Relaxed structures: Ga8Te4Se3S

In Ga8Te4Se3S, one Se atom in 6 (site 2 of 3) was replaced by I or Bi. All runs used one cell of 32 atoms, in which the atoms and the lattice relaxed.

I substituting for Se (site 2 of 3) in Ga8Te4Se3S (P1), 1 in 6, relaxed in rVV10 (our DFT code):
32
Lattice="1.3159 4.0311 -6.8309 -1.3122 4.0409 6.8374 16.9154 -2.0102 -0.113" pbc="T T T"
Ga 12.551 2.024 -5.688
Ga 14.971 2.023 -5.175
Ga 6.398 2.039 -4.547
Se 2.493 4.039 -4.19
Te 10.753 2.026 -3.691
S 7.096 4.031 -3.285
Se 15.708 2.018 -2.758
Ga 11.926 0.009 -2.357
Ga 11.929 4.039 -2.354
Ga 14.37 0.003 -1.916
Ga 14.373 4.034 -1.915
Ga 3.225 4.036 -1.698
Ga 5.703 4.035 -1.312
Se 1.889 2.02 -0.751
Se 1.888 6.054 -0.75
Te 10.207 0.008 -0.297
Te 10.215 4.046 -0.293
Te 6.8 2.033 0.162
Te 6.802 6.039 0.164
Te 15.171 0 0.683
Te 15.17 4.051 0.683
Ga 11.24 2.025 1.142
Ga 13.66 2.026 1.644
Ga 2.653 1.817 1.659
Ga 2.664 6.278 1.658
Ga 5.078 1.979 2.283
I 1.145 4.052 2.668
Te 9.448 2.029 3.144
S 5.698 4.026 3.506
Se 14.38 2.024 4.069
Ga 1.959 4.043 5.418
Ga 4.452 4.039 5.553

I substituting for Se (site 2 of 3) in Ga8Te4Se3S (P1), 1 in 6, relaxed in r2SCAN+D3(BJ) (VASP):
32
Lattice="1.2843 3.9378 -6.6466 -1.2871 3.9657 6.6625 16.8927 -1.9819 -0.0469" pbc="T T T"
Ga 12.547 1.965 -5.489
Ga 14.915 1.963 -4.988
Ga 6.325 2.04 -4.413
Se 2.491 3.932 -4.063
Te 10.787 1.972 -3.539
S 7.031 3.937 -3.167
Se 15.619 1.973 -2.623
Ga 11.932 -0.004 -2.234
Ga 11.931 3.945 -2.228
Ga 14.323 -0.003 -1.803
Ga 14.321 3.948 -1.796
Ga 3.222 3.938 -1.638
Ga 5.645 3.938 -1.253
Se 1.911 1.967 -0.732
Se 1.915 5.91 -0.724
Te 10.236 0.001 -0.233
Te 10.242 3.954 -0.224
Te 6.721 1.972 0.17
Te 6.717 5.909 0.173
Te 15.121 0.001 0.731
Te 15.116 3.953 0.739
Ga 11.258 1.976 1.164
Ga 2.692 1.696 1.604
Ga 2.697 6.21 1.607
Ga 13.625 1.974 1.661
Ga 5.037 1.911 2.244
I 1.288 3.955 2.605
Te 9.503 1.986 3.117
S 5.606 3.959 3.379
Se 14.327 1.985 4.028
Ga 1.998 3.957 5.364
Ga 4.426 3.959 5.403

Bi substituting for Se (site 2 of 3) in Ga8Te4Se3S (P1), 1 in 6, relaxed in rVV10 (our DFT code):
32
Lattice="1.2653 4.0316 -6.8544 -1.2412 4.0346 6.8609 16.7196 -1.9658 0.0005" pbc="T T T"
Ga 12.379 2.052 -5.649
Ga 14.807 2.048 -5.15
Ga 6.238 2.031 -4.51
Se 2.598 4.055 -4.099
Te 10.601 2.053 -3.635
S 7.051 4.047 -3.277
Se 15.53 2.044 -2.73
Ga 11.753 0.038 -2.289
Ga 11.757 4.066 -2.288
Ga 14.203 0.039 -1.859
Ga 14.21 4.055 -1.859
Ga 3.246 4.052 -1.624
Ga 5.716 4.05 -1.288
Se 2.026 2.036 -0.632
Se 2.035 6.074 -0.63
Te 10.063 0.034 -0.213
Te 10.071 4.077 -0.208
Te 6.722 2.025 0.195
Te 6.735 6.068 0.199
Te 15.058 0.02 0.722
Te 15.064 4.064 0.722
Ga 11.114 2.053 1.2
Ga 13.538 2.047 1.674
Ga 2.523 2.08 1.863
Ga 2.532 6.021 1.866
Ga 4.989 2.033 2.351
Bi 0.851 4.056 2.713
Te 9.353 2.06 3.227
S 5.782 4.047 3.583
Se 14.241 2.044 4.107
Ga 1.939 4.052 5.202
Ga 4.414 4.05 5.567

Bi substituting for Se (site 2 of 3) in Ga8Te4Se3S (P1), 1 in 6, relaxed in r2SCAN+D3(BJ) (VASP):
32
Lattice="1.2645 3.9381 -6.6952 -1.2457 3.9422 6.7012 16.6773 -1.9312 -0.0118" pbc="T T T"
Ga 12.38 2 -5.542
Ga 14.754 2.002 -5.043
Ga 6.192 1.973 -4.399
Se 2.629 3.955 -4.013
Te 10.643 1.998 -3.571
S 6.974 3.944 -3.198
Se 15.444 1.997 -2.673
Ga 11.76 0.027 -2.244
Ga 11.764 3.965 -2.239
Ga 14.155 0.035 -1.822
Ga 14.162 3.963 -1.82
Ga 3.241 3.953 -1.592
Ga 5.655 3.948 -1.252
Se 2.054 1.979 -0.627
Se 2.06 5.928 -0.624
Te 10.081 0.031 -0.232
Te 10.085 3.976 -0.226
Te 6.639 1.969 0.202
Te 6.652 5.921 0.206
Te 14.984 0.023 0.707
Te 14.99 3.972 0.71
Ga 11.12 2.001 1.151
Ga 13.492 2.002 1.634
Ga 2.534 2.02 1.808
Ga 2.542 5.886 1.813
Ga 4.939 1.977 2.3
Bi 0.906 3.957 2.631
Te 9.392 2.003 3.13
S 5.708 3.944 3.504
Se 14.163 1.997 4.013
Ga 1.936 3.952 5.079
Ga 4.357 3.948 5.439
